Relaxed structures: CuGaSe2

In CuGaSe2, a fraction x of the Se atoms was replaced by Te. Every composition used one cell of 8 atoms with 4 of these sites, and the atoms and the lattice relaxed.

CuGaSe2 (I-42d), relaxed in PBEsol+D3(BJ) (SIESTA):
{"group": "I-42d", "cell": {"a": 5.576, "c": 11.109}, "sites": [["Cu", "4a", 0, 0, 0], ["Ga", "4b", 0, 0, 0.5], ["Se", "8d", 0.2437, 0.75, 0.125]]}

CuGaTeSe (Cc), relaxed in r2SCAN (VASP):
{"group": "Cc", "cell": {"a": 8.232, "b": 8.233, "c": 7.06, "beta": 125.04}, "sites": [["Cu", "4a", 0.3633, 0.3624, 0.5004], ["Ga", "4a", 0.3865, 0.1146, 0.9997], ["Se", "4a", 0.0039, 0.3728, 0.2495], ["Te", "4a", 0.4963, 0.3802, 0.2504]]}

CuGaTeSe (Cc), relaxed in LDA (Quantum ESPRESSO):
{"group": "Cc", "cell": {"a": 8.088, "b": 8.088, "c": 6.958, "beta": 125.02}, "sites": [["Cu", "4a", 0.3611, 0.3601, 0.5001], ["Ga", "4a", 0.3877, 0.1147, 0.9999], ["Se", "4a", 0.0064, 0.3704, 0.2493], ["Te", "4a", 0.4948, 0.3824, 0.2507]]}

CuGaTeSe (Cc), relaxed in PBEsol+D3(BJ) (SIESTA):
{"group": "Cc", "cell": {"a": 8.162, "b": 8.164, "c": 7.025, "beta": 124.89}, "sites": [["Cu", "4a", 0.3629, 0.3605, 0.5004], ["Ga", "4a", 0.3862, 0.1165, 0.9997], ["Se", "4a", 0.0054, 0.3728, 0.2495], ["Te", "4a", 0.4954, 0.3825, 0.2505]]}

CuGaTe2 (I-42d), relaxed in PBEsol+D3(BJ) (SIESTA):
{"group": "I-42d", "cell": {"a": 5.973, "c": 11.927}, "sites": [["Cu", "4a", 0, 0, 0], ["Ga", "4b", 0, 0, 0.5], ["Te", "8d", 0.2373, 0.75, 0.125]]}
